Relaxed structures: Ag2SrGeCl6

In Ag2SrGeCl6, every Ag atom was replaced by Na or K. Each began in the structure of Ag2SrGeCl6, and the atoms and the lattice relaxed within its symmetry.

Na2SrGeCl6 (R3), relaxed in PBEsol (doubtful: two programs disagree under PBEsol):
{"group": "R3", "cell": {"a": 7.024, "c": 18.615}, "sites": [["Cl", "9b", 0.0051, 0.7135, 0.5917], ["Cl", "9b", 0.0312, 0.3493, 0.7533], ["Ge", "3a", 0, 0, 0.6817], ["Na", "3a", 0, 0, 0.4811], ["Na", "3a", 0, 0, 0.9881], ["Sr", "3a", 0, 0, 0.1885]]}

K2SrGeCl6 (R3), relaxed in PBEsol (doubtful: two programs disagree under PBEsol):
{"group": "R3", "cell": {"a": 7.452, "c": 18.615}, "sites": [["Cl", "9b", 0.0711, 0.3358, 0.7587], ["Cl", "9b", 0.084, 0.722, 0.2643], ["Ge", "3a", 0, 0, 0.6844], ["K", "3a", 0, 0, 0.4661], ["K", "3a", 0, 0, 0.9677], ["Sr", "3a", 0, 0, 0.187]]}

Na2SrGeCl6 (R3), held on the lattice of Ag2SrGeCl6, relaxed in r2SCAN:
{"group": "R3", "cell": {"a": 7.015, "c": 18.698}, "sites": [["Cl", "9b", 0.0078, 0.3156, 0.9139], ["Cl", "9b", 0.0493, 0.6795, 0.0756], ["Ge", "3a", 0, 0, 0.319], ["Na", "3a", 0, 0, 0.0098], ["Na", "3a", 0, 0, 0.5174], ["Sr", "3a", 0, 0, 0.811]]}

Na2SrGeCl6 (R3), held on the lattice of Ag2SrGeCl6, relaxed in PBEsol:
{"group": "R3", "cell": {"a": 6.89, "c": 18.519}, "sites": [["Cl", "9b", 0.012, 0.3185, 0.9136], ["Cl", "9b", 0.0484, 0.6803, 0.0763], ["Ge", "3a", 0, 0, 0.3182], ["Na", "3a", 0, 0, 0.0098], ["Na", "3a", 0, 0, 0.5172], ["Sr", "3a", 0, 0, 0.8108]]}
